Relaxed structures: Zr3O

In Zr3O, one Zr atom in 24 was replaced by Nb or Pb. All runs used one cell of 32 atoms, in which the atoms and the lattice relaxed.

Nb substituting for Zr in Zr3O (R-3c), 1 in 24, relaxed in r2SCAN:
32
Lattice="0 -6.4909 -5.1806 -5.6661 3.2426 -5.177 5.6661 3.2426 -5.177" pbc="T T T"
Zr 0.951 -1.651 -11.65
Zr -1.946 -0.039 -11.63
Zr 0.955 1.665 -11.631
O 5.657 -3.247 -10.356
O -2.835 1.588 -10.353
O 0.002 -3.233 -10.346
Zr -3.794 -3.254 -9.084
Zr 1.864 -3.283 -9.054
Nb -0.832 -1.626 -9.062
Zr 4.77 -1.626 -9.062
Zr 1.864 0.031 -9.071
Zr -0.959 1.552 -9.081
Zr 1.956 3.258 -9.062
Zr -0.963 4.893 -9.056
Zr -3.794 0.003 -9.041
O -2.835 -4.839 -7.772
O 0.002 -0.018 -7.779
O 5.657 -0.004 -7.769
O -2.833 4.848 -7.766
Zr 0.955 -4.916 -6.494
Zr -1.946 -3.212 -6.494
Zr 0.951 -1.601 -6.475
Zr 3.787 -0.056 -6.478
Zr -1.864 -0.048 -6.505
Zr -4.787 1.62 -6.472
Zr 0.893 1.62 -6.472
Zr 3.787 3.296 -6.466
Zr -1.864 3.288 -6.44
O -2.833 -1.609 -5.178
Zr -0.963 -1.653 -3.888
Zr 1.956 -0.018 -3.882
Zr -0.959 1.688 -3.863

Nb substituting for Zr in Zr3O (R-3c), 1 in 24, relaxed in PBEsol:
32
Lattice="0 -6.4171 -5.1384 -5.5993 3.2076 -5.1372 5.5993 3.2076 -5.1372" pbc="T T T"
Zr 0.938 -1.627 -11.56
Zr -1.916 -0.033 -11.54
Zr 0.943 1.643 -11.544
O -0.001 -3.191 -10.263
O 5.594 -3.21 -10.273
O -2.803 1.578 -10.273
Zr -3.743 -3.214 -9.009
Zr 1.843 -3.237 -8.983
Nb -0.831 -1.605 -8.991
Zr 4.71 -1.605 -8.991
Zr -3.743 0.003 -8.973
Zr 1.843 0.027 -8.999
Zr -0.946 1.543 -9.008
Zr 1.927 3.221 -8.992
Zr -0.95 4.839 -8.986
O -2.803 -4.788 -7.709
O -0.001 -0.02 -7.719
O 5.594 -0.001 -7.709
O -2.801 4.8 -7.708
Zr -1.846 -0.043 -6.451
Zr 0.943 -4.854 -6.438
Zr -1.916 -3.177 -6.442
Zr 0.938 -1.584 -6.422
Zr 3.741 -0.048 -6.428
Zr -4.725 1.603 -6.422
Zr 0.885 1.603 -6.422
Zr -1.846 3.25 -6.393
Zr 3.741 3.255 -6.415
O -2.801 -1.594 -5.135
Zr -0.95 -1.632 -3.858
Zr 1.927 -0.014 -3.852
Zr -0.946 1.664 -3.835

Nb substituting for Zr in Zr3O (R-3c), 1 in 24, relaxed in HSE06:
32
Lattice="0 -6.4652 -5.1705 -5.6438 3.2316 -5.1692 5.6438 3.2316 -5.1692" pbc="T T T"
Zr 0.951 -1.647 -11.629
Zr -1.944 -0.034 -11.614
Zr 0.954 1.668 -11.611
O 0.003 -3.218 -10.328
O 5.634 -3.232 -10.339
O -2.825 1.582 -10.336
Zr -3.785 -3.243 -9.067
Zr 1.854 0.039 -9.058
Zr -0.959 1.541 -9.066
Zr 1.854 -3.274 -9.036
Nb -0.817 -1.617 -9.047
Zr 4.755 -1.617 -9.047
Zr -3.785 0.009 -9.028
Zr 1.953 3.248 -9.048
Zr -0.963 4.88 -9.044
O -2.825 -4.816 -7.758
O 0.003 -0.017 -7.766
O 5.634 -0.003 -7.755
O -2.821 4.83 -7.754
Zr 0.954 -4.903 -6.483
Zr -1.944 -3.2 -6.48
Zr 0.951 -1.587 -6.465
Zr -1.854 -0.054 -6.495
Zr 3.777 -0.058 -6.465
Zr -4.771 1.615 -6.462
Zr 0.885 1.615 -6.462
Zr 3.777 3.289 -6.459
Zr -1.854 3.284 -6.429
O -2.821 -1.599 -5.169
Zr -0.963 -1.65 -3.88
Zr 1.953 -0.017 -3.876
Zr -0.959 1.69 -3.857

Pb substituting for Zr in Zr3O (R-3c), 1 in 24, relaxed in r2SCAN:
32
Lattice="0 -6.6642 -5.2647 -5.6158 3.2559 -5.1694 5.6158 3.2559 -5.1694" pbc="T T T"
Zr 0.956 -1.801 -11.698
Zr -1.897 -0.159 -11.716
Zr 0.967 1.611 -11.682
O 5.584 -3.405 -10.426
O -2.789 1.489 -10.367
Zr -3.819 -3.449 -9.164
Zr 1.8 -3.456 -9.096
Pb -1.209 -1.742 -9.118
Zr 4.651 -1.742 -9.118
Zr -3.819 -0.036 -9.072
Zr 1.8 -0.028 -9.14
Zr -0.951 1.489 -9.059
Zr 1.908 3.252 -9.073
Zr -0.993 4.917 -9.076
O -2.789 -4.973 -7.869
O 5.584 -0.079 -7.81
O -2.818 4.84 -7.758
O 0.159 0.094 -7.654
Zr 0.967 -5.095 -6.554
Zr -1.897 -3.326 -6.52
Zr 0.956 -1.683 -6.538
Zr 3.795 -0.172 -6.457
Zr -1.793 -0.085 -6.498
Zr -4.723 1.59 -6.486
Zr 1.062 1.59 -6.486
Zr -1.793 3.264 -6.473
Zr 3.795 3.352 -6.514
O 0.159 3.086 -5.317
O -2.818 -1.661 -5.213
Zr -0.993 -1.737 -3.895
Zr 1.908 -0.072 -3.898
Zr -0.951 1.691 -3.912

Pb substituting for Zr in Zr3O (R-3c), 1 in 24, relaxed in PBEsol:
32
Lattice="0 -6.5937 -5.2164 -5.5475 3.2258 -5.1276 5.5475 3.2258 -5.1276" pbc="T T T"
Zr 0.947 -1.769 -11.596
Zr -1.868 -0.146 -11.612
Zr 0.955 1.595 -11.589
O 5.521 -3.365 -10.336
O -2.761 1.494 -10.282
Zr -3.77 -3.406 -9.077
Zr 1.777 -0.034 -9.063
Zr 1.777 -3.405 -9.017
Pb -1.183 -1.719 -9.04
Zr 4.591 -1.719 -9.04
Zr -3.77 -0.033 -9.002
Zr -0.946 1.48 -8.977
Zr 1.872 3.22 -8.997
Zr -0.983 4.872 -9.004
O -2.761 -4.933 -7.798
O 5.521 -0.074 -7.744
O -2.786 4.803 -7.698
O 0.148 0.094 -7.588
Zr 0.955 -5.034 -6.491
Zr -1.868 -3.293 -6.467
Zr 0.947 -1.67 -6.484
Zr 3.751 3.316 -6.459
Zr 3.751 -0.161 -6.404
Zr -1.769 -0.082 -6.432
Zr -4.653 1.577 -6.432
Zr 1.067 1.577 -6.432
Zr -1.769 3.237 -6.431
O 0.148 3.061 -5.275
O -2.786 -1.648 -5.165
Zr -0.983 -1.717 -3.859
Zr 1.872 -0.065 -3.867
Zr -0.946 1.675 -3.886

Pb substituting for Zr in Zr3O (R-3c), 1 in 24, relaxed in HSE06:
32
Lattice="0 -6.6227 -5.2553 -5.61 3.2344 -5.1587 5.61 3.2344 -5.1587" pbc="T T T"
Zr 0.951 -1.791 -11.678
Zr -1.911 -0.166 -11.696
Zr 0.968 1.608 -11.651
O 5.578 -3.386 -10.406
O -2.786 1.472 -10.35
Zr -3.812 -3.432 -9.153
Zr 1.798 -3.438 -9.082
Pb -1.2 -1.733 -9.1
Zr 4.67 -1.733 -9.1
Zr 1.798 -0.027 -9.118
Zr -0.947 1.477 -9.05
Zr 1.923 3.23 -9.051
Zr -0.99 4.883 -9.055
Zr -3.812 -0.033 -9.047
O -2.786 -4.938 -7.85
O 5.578 -0.079 -7.794
O -2.811 4.804 -7.745
O 0.159 0.09 -7.646
Zr 0.968 -5.073 -6.549
Zr -1.911 -3.299 -6.504
Zr 0.951 -1.674 -6.522
Zr 3.786 -0.175 -6.453
Zr -1.794 -0.084 -6.492
Zr -4.735 1.579 -6.472
Zr 1.04 1.579 -6.472
Zr -1.794 3.241 -6.453
Zr 3.786 3.332 -6.492
O 0.159 3.068 -5.299
O -2.811 -1.647 -5.2
Zr -0.99 -1.725 -3.89
Zr 1.923 -0.073 -3.894
Zr -0.947 1.68 -3.895
